Relaxed structures: CuTe

The crystal structure of CuTe was changed from Pmmn to NiAs type or rocksalt. The composition was held, and the atoms and the lattice relaxed within each structure's symmetry.

CuTe (Pmmn), relaxed in r2SCAN+D3(BJ) (VASP):
{"group": "Pmmn", "origin": 2, "cell": {"a": 3.194, "b": 3.977, "c": 7.04}, "sites": [["Cu", "2b", 0.25, 0.75, 0.5377], ["Te", "2a", 0.25, 0.25, 0.772]]}

CuTe (Pmmn), relaxed in rev-vdW-DF2 (VASP):
{"group": "Pmmn", "origin": 2, "cell": {"a": 3.205, "b": 4.001, "c": 7.072}, "sites": [["Cu", "2b", 0.25, 0.75, 0.5395], ["Te", "2a", 0.25, 0.25, 0.7758]]}

CuTe (Pmmn), relaxed in LDA (CP2K):
{"group": "Pmmn", "origin": 2, "cell": {"a": 3.198, "b": 3.921, "c": 7.036}, "sites": [["Cu", "2b", 0.25, 0.75, 0.5344], ["Te", "2a", 0.25, 0.25, 0.773]]}

CuTe (P63/mmc), relaxed in r2SCAN+D3(BJ) (VASP):
{"group": "P6_3/mmc", "cell": {"a": 4.172, "c": 5.316}, "sites": [["Cu", "2a", 0, 0, 0], ["Te", "2c", "1/3", "2/3", 0.25]]}

CuTe (P63/mmc), relaxed in rev-vdW-DF2 (VASP):
{"group": "P6_3/mmc", "cell": {"a": 4.226, "c": 5.316}, "sites": [["Cu", "2a", 0, 0, 0], ["Te", "2c", "1/3", "2/3", 0.25]]}

CuTe (P63/mmc), relaxed in LDA (CP2K):
{"group": "P6_3/mmc", "cell": {"a": 4.173, "c": 5.227}, "sites": [["Cu", "2a", 0, 0, 0], ["Te", "2c", "1/3", "2/3", 0.25]]}

CuTe (Fm-3m), relaxed in r2SCAN+D3(BJ) (VASP):
{"group": "Fm-3m", "cell": {"a": 5.418}, "sites": [["Cu", "4a", 0, 0, 0], ["Te", "4b", 0, 0, 0.5]]}

CuTe (Fm-3m), relaxed in rev-vdW-DF2 (VASP):
{"group": "Fm-3m", "cell": {"a": 5.466}, "sites": [["Cu", "4a", 0, 0, 0], ["Te", "4b", 0, 0, 0.5]]}

CuTe (Fm-3m), relaxed in LDA (CP2K):
{"group": "Fm-3m", "cell": {"a": 5.388}, "sites": [["Cu", "4a", 0, 0, 0], ["Te", "4b", 0, 0, 0.5]]}
